Trigonal MgCu3S2Te2 from first principles

MgCu3S2Te2 was modelled from MgZn3S2Te2 (R3m; itself made from ZnS by substitution) by replacing Zn by Cu.

How was it computed?
Structure relaxed by r2SCAN in our DFT code. Also run on that structure: the hybrid HSE06 (our DFT code). Relaxed separately: PBEsol (our DFT code).

Computing times, on virtual CPUs of a shared Intel Xeon server
Method | k-points | One run
r2SCAN (our DFT code) | 11×11×11 | 3.7 min on 4 CPUs
r2SCAN (VASP) | 11×11×11 | not given
PBEsol (our DFT code) | 11×11×11 | 2.7 min on 4 CPUs
HSE06 (our DFT code) | 10×10×10 | 3.9 min on 16 CPUs
One run is the wall time to compute the 8-atom cell from scratch, at fixed geometry with those k-points, plus any analysis of its bands, orbitals and charges, which differs between methods.

The formation energy's elemental references include the S8 molecule. HSE06 tends to make a metal's bands too wide and its moments too large, so a GGA is often nearer to measurement. The density of states is a broadened average over interpolated bands, and can be 20% or more from the value at the Fermi level itself.

Where are the atoms?
The crystal is trigonal (R3m). Its primitive cell in JSON:
{"lattice_angstrom": [[-3.9268, 0.0, 0.0], [1.9634, -3.4007, 0.0], [1.9634, 1.1336, 13.2535]], "species": ["Mg", "S", "S", "Cu", "Cu", "Cu", "Te", "Te"], "fractional": [[0.4949, 0.7475, 0.2424], [0.8712, 0.4356, 0.3069], [0.3711, 0.6855, 0.0566], [0.0181, 0.009, 0.0271], [0.5001, 0.25, 0.7501], [0.9832, 0.4916, 0.4748], [0.8862, 0.9431, 0.8294], [0.3752, 0.1876, 0.5627]]}

What does the calculation predict?
Method | Formation energy (eV/atom) | Volume per atom (Å³) | Density of states at E_F (states/eV per atom)
r2SCAN | −0.485 | 22.12 | 0.55
HSE06 | n/a | n/a | 0.46
PBEsol | −0.377 | 21.56 | 0.53

It has no band gap in r2SCAN, and the states at the Fermi level are mainly Te p and Cu d. It has none in HSE06 either. Local-orbital rev-vdW-DF2 in the program CP2K has no result, as it failed a test of convergence.